Relaxed structures: Sr2HfTiO6

In Sr2HfTiO6 at 12 GPa, every Hf atom was replaced by Zr, Nb or Sn. Each began in the structure of Sr2HfTiO6, and the atoms and the lattice relaxed at 12 GPa within its symmetry.

Sr2ZrTiO6 (P4/mmm), at 12 GPa, relaxed in PBEsol (VASP):
{"group": "P4/mmm", "cell": {"a": 5.552, "c": 3.959}, "sites": [["O", "1a", 0, 0, 0], ["O", "1c", 0.5, 0.5, 0], ["O", "4k", 0.2419, 0.2419, 0.5], ["Sr", "2f", 0, 0.5, 0], ["Ti", "1b", 0, 0, 0.5], ["Zr", "1d", 0.5, 0.5, 0.5]]}

Sr2NbTiO6 (P4/mmm), at 12 GPa, relaxed in PBEsol (VASP):
{"group": "P4/mmm", "cell": {"a": 5.486, "c": 3.896}, "sites": [["Nb", "1d", 0.5, 0.5, 0.5], ["O", "1a", 0, 0, 0], ["O", "1c", 0.5, 0.5, 0], ["O", "4k", 0.2481, 0.2481, 0.5], ["Sr", "2f", 0, 0.5, 0], ["Ti", "1b", 0, 0, 0.5]]}

Sr2SnTiO6 (P4/mmm), at 12 GPa, relaxed in PBEsol (VASP):
{"group": "P4/mmm", "cell": {"a": 5.51, "c": 3.911}, "sites": [["O", "1a", 0, 0, 0], ["O", "1c", 0.5, 0.5, 0], ["O", "4k", 0.2437, 0.2437, 0.5], ["Sn", "1d", 0.5, 0.5, 0.5], ["Sr", "2f", 0, 0.5, 0], ["Ti", "1b", 0, 0, 0.5]]}
